Relaxed structures: Ca4AuCu

Biaxial strain was applied to Ca4AuCu in the (001) plane. Positive strain is tensile. The atoms and the rest of the lattice relaxed, so that the only stress is the imposed one.

Ca4AuCu (I422), relaxed in vdW-DF3-opt2 (Quantum ESPRESSO):
{"group": "I422", "cell": {"a": 7.154, "c": 6.589}, "sites": [["Au", "2b", 0, 0, 0.5], ["Ca", "8j", 0.1799, 0.3201, 0.25], ["Cu", "2a", 0, 0, 0]]}

Ca4AuCu (I422), relaxed in r2SCAN+SOC (our DFT code):
{"group": "I422", "cell": {"a": 7.217, "c": 6.656}, "sites": [["Au", "2b", 0, 0, 0.5], ["Ca", "8j", 0.1825, 0.3175, 0.25], ["Cu", "2a", 0, 0, 0]]}

Ca4AuCu (I422), -2% biaxial strain in the (001) plane, relaxed in r2SCAN (our DFT code):
{"group": "I422", "cell": {"a": 7.086, "c": 6.755}, "sites": [["Au", "2b", 0, 0, 0.5], ["Ca", "8j", 0.1832, 0.3168, 0.25], ["Cu", "2a", 0, 0, 0]]}

Ca4AuCu (I422), -2% biaxial strain in the (001) plane, relaxed in PBEsol (our DFT code):
{"group": "I422", "cell": {"a": 7.015, "c": 6.638}, "sites": [["Au", "2b", 0, 0, 0.5], ["Ca", "8j", 0.1816, 0.3184, 0.25], ["Cu", "2a", 0, 0, 0]]}

Ca4AuCu (I422), -2% biaxial strain in the (001) plane, relaxed in HSE06 (our DFT code):
{"group": "I422", "cell": {"a": 7.173, "c": 6.828}, "sites": [["Au", "2b", 0, 0, 0.5], ["Ca", "8j", 0.1818, 0.3182, 0.25], ["Cu", "2a", 0, 0, 0]]}

Ca4AuCu (I422), -1% biaxial strain in the (001) plane, relaxed in r2SCAN (our DFT code):
{"group": "I422", "cell": {"a": 7.158, "c": 6.709}, "sites": [["Au", "2b", 0, 0, 0.5], ["Ca", "8j", 0.1826, 0.3174, 0.25], ["Cu", "2a", 0, 0, 0]]}

Ca4AuCu (I422), -1% biaxial strain in the (001) plane, relaxed in PBEsol (our DFT code):
{"group": "I422", "cell": {"a": 7.087, "c": 6.588}, "sites": [["Au", "2b", 0, 0, 0.5], ["Ca", "8j", 0.181, 0.319, 0.25], ["Cu", "2a", 0, 0, 0]]}

Ca4AuCu (I422), -1% biaxial strain in the (001) plane, relaxed in HSE06 (our DFT code):
{"group": "I422", "cell": {"a": 7.246, "c": 6.787}, "sites": [["Au", "2b", 0, 0, 0.5], ["Ca", "8j", 0.1813, 0.3187, 0.25], ["Cu", "2a", 0, 0, 0]]}

Ca4AuCu (I422), +1% biaxial strain in the (001) plane, relaxed in r2SCAN (our DFT code):
{"group": "I422", "cell": {"a": 7.303, "c": 6.618}, "sites": [["Au", "2b", 0, 0, 0.5], ["Ca", "8j", 0.1811, 0.3189, 0.25], ["Cu", "2a", 0, 0, 0]]}

Ca4AuCu (I422), +1% biaxial strain in the (001) plane, relaxed in PBEsol (our DFT code):
{"group": "I422", "cell": {"a": 7.23, "c": 6.482}, "sites": [["Au", "2b", 0, 0, 0.5], ["Ca", "8j", 0.1796, 0.3204, 0.25], ["Cu", "2a", 0, 0, 0]]}

Ca4AuCu (I422), +1% biaxial strain in the (001) plane, relaxed in HSE06 (our DFT code):
{"group": "I422", "cell": {"a": 7.392, "c": 6.679}, "sites": [["Au", "2b", 0, 0, 0.5], ["Ca", "8j", 0.1796, 0.3204, 0.25], ["Cu", "2a", 0, 0, 0]]}

Ca4AuCu (I422), +2% biaxial strain in the (001) plane, relaxed in r2SCAN (our DFT code):
{"group": "I422", "cell": {"a": 7.375, "c": 6.561}, "sites": [["Au", "2b", 0, 0, 0.5], ["Ca", "8j", 0.1802, 0.3198, 0.25], ["Cu", "2a", 0, 0, 0]]}

Ca4AuCu (I422), +2% biaxial strain in the (001) plane, relaxed in PBEsol (our DFT code):
{"group": "I422", "cell": {"a": 7.301, "c": 6.414}, "sites": [["Au", "2b", 0, 0, 0.5], ["Ca", "8j", 0.1786, 0.3214, 0.25], ["Cu", "2a", 0, 0, 0]]}

Ca4AuCu (I422), +2% biaxial strain in the (001) plane, relaxed in vdW-DF3-opt2 (Quantum ESPRESSO):
{"group": "I422", "cell": {"a": 7.297, "c": 6.472}, "sites": [["Au", "2b", 0, 0, 0.5], ["Ca", "8j", 0.1782, 0.3218, 0.25], ["Cu", "2a", 0, 0, 0]]}

Ca4AuCu (I422), +2% biaxial strain in the (001) plane, relaxed in r2SCAN+SOC (our DFT code):
{"group": "I422", "cell": {"a": 7.362, "c": 6.551}, "sites": [["Au", "2b", 0, 0, 0.5], ["Ca", "8j", 0.1807, 0.3193, 0.25], ["Cu", "2a", 0, 0, 0]]}

Ca4AuCu (I422), +2% biaxial strain in the (001) plane, relaxed in HSE06 (our DFT code):
{"group": "I422", "cell": {"a": 7.465, "c": 6.598}, "sites": [["Au", "2b", 0, 0, 0.5], ["Ca", "8j", 0.1781, 0.3219, 0.25], ["Cu", "2a", 0, 0, 0]]}

Ca4AuCu (I422), +2% biaxial strain in the (001) plane, other dimensions held, relaxed in r2SCAN (our DFT code):
{"group": "I422", "cell": {"a": 7.375, "c": 6.666}, "sites": [["Au", "2b", 0, 0, 0.5], ["Ca", "8j", 0.1816, 0.3184, 0.25], ["Cu", "2a", 0, 0, 0]]}

Ca4AuCu (I422), +2% biaxial strain in the (001) plane, other dimensions held, relaxed in PBEsol (our DFT code):
{"group": "I422", "cell": {"a": 7.301, "c": 6.539}, "sites": [["Au", "2b", 0, 0, 0.5], ["Ca", "8j", 0.1803, 0.3197, 0.25], ["Cu", "2a", 0, 0, 0]]}

Ca4AuCu (I422), +2% biaxial strain in the (001) plane, other dimensions held, relaxed in HSE06 (our DFT code):
{"group": "I422", "cell": {"a": 7.465, "c": 6.741}, "sites": [["Au", "2b", 0, 0, 0.5], ["Ca", "8j", 0.1802, 0.3198, 0.25], ["Cu", "2a", 0, 0, 0]]}
